Relaxed structures: Ti2NbAl3

Films of Ti2NbAl3 with (10-10) faces were cut to different thicknesses. Each has the bulk's composition, and bare surfaces. The in-plane lattice was held at the bulk's, and all atoms relaxed.

The (10-10) surface of Ti2NbAl3 (P-3m1), 3.9 Å film, relaxed in PBEsol (Quantum ESPRESSO):
6
Lattice="4.5037 0 0 0 5.481 0 0 0 15.6026" pbc="T T F"
Al 2.252 4.652 6.443
Ti 2.252 1.87 6.639
Nb 0 0.914 7.801
Al 0 3.654 7.801
Ti 2.252 5.438 8.964
Al 2.252 2.656 9.16
